Relaxed structures: Li3Co4O4F3

Biaxial strain was applied to Li3Co4O4F3 in the (001) plane. Positive strain is tensile. Indices refer to the conventional cell of the ordered crystal (I4/mmm). The atoms and the rest of the lattice relaxed, so that the only stress is the imposed one.

Li3Co4O4F3 (I4/mmm), spin-polarized, relaxed in PBE (VASP):
{"group": "I4/mmm", "cell": {"a": 2.96, "c": 29.363}, "sites": [["Co", "4e", 0, 0, 0.1455], ["Co", "4e", 0, 0, 0.2915], ["F", "2b", 0, 0, 0.5], ["F", "4e", 0, 0, 0.0675], ["Li", "2a", 0, 0, 0], ["Li", "4e", 0, 0, 0.4316], ["O", "4e", 0, 0, 0.216], ["O", "4e", 0, 0, 0.362]]}

Li3Co4O4F3 (I4/mmm), -2% biaxial strain in the (001) plane, spin-polarized, relaxed in PBE (VASP):
{"group": "I4/mmm", "cell": {"a": 2.901, "c": 30.412}, "sites": [["Co", "4e", 0, 0, 0.1416], ["Co", "4e", 0, 0, 0.2882], ["F", "2b", 0, 0, 0.5], ["F", "4e", 0, 0, 0.0661], ["Li", "2a", 0, 0, 0], ["Li", "4e", 0, 0, 0.4325], ["O", "4e", 0, 0, 0.2137], ["O", "4e", 0, 0, 0.3616]]}

Li3Co4O4F3 (I4/mmm), -1% biaxial strain in the (001) plane, spin-polarized, relaxed in PBE (VASP):
{"group": "I4/mmm", "cell": {"a": 2.931, "c": 29.663}, "sites": [["Co", "4e", 0, 0, 0.1454], ["Co", "4e", 0, 0, 0.2917], ["F", "2b", 0, 0, 0.5], ["F", "4e", 0, 0, 0.0673], ["Li", "2a", 0, 0, 0], ["Li", "4e", 0, 0, 0.4318], ["O", "4e", 0, 0, 0.2159], ["O", "4e", 0, 0, 0.3621]]}

Li3Co4O4F3 (I4/mmm), +1% biaxial strain in the (001) plane, spin-polarized, relaxed in PBE (VASP):
{"group": "I4/mmm", "cell": {"a": 2.99, "c": 29.09}, "sites": [["Co", "4e", 0, 0, 0.1456], ["Co", "4e", 0, 0, 0.2912], ["F", "2b", 0, 0, 0.5], ["F", "4e", 0, 0, 0.0677], ["Li", "2a", 0, 0, 0], ["Li", "4e", 0, 0, 0.4314], ["O", "4e", 0, 0, 0.2161], ["O", "4e", 0, 0, 0.3617]]}

Li3Co4O4F3 (I4/mmm), +2% biaxial strain in the (001) plane, spin-polarized, relaxed in PBE (VASP):
{"group": "I4/mmm", "cell": {"a": 3.02, "c": 28.84}, "sites": [["Co", "4e", 0, 0, 0.1455], ["Co", "4e", 0, 0, 0.291], ["F", "2b", 0, 0, 0.5], ["F", "4e", 0, 0, 0.0678], ["Li", "2a", 0, 0, 0], ["Li", "4e", 0, 0, 0.4312], ["O", "4e", 0, 0, 0.2162], ["O", "4e", 0, 0, 0.3615]]}

Li3Co4O4F3 (I4/mmm), +2% biaxial strain in the (001) plane, other dimensions held, spin-polarized, relaxed in PBE (VASP):
{"group": "I4/mmm", "cell": {"a": 3.02, "c": 29.363}, "sites": [["Co", "4e", 0, 0, 0.1464], ["Co", "4e", 0, 0, 0.2908], ["F", "2b", 0, 0, 0.5], ["F", "4e", 0, 0, 0.0683], ["Li", "2a", 0, 0, 0], ["Li", "4e", 0, 0, 0.4307], ["O", "4e", 0, 0, 0.2163], ["O", "4e", 0, 0, 0.3606]]}
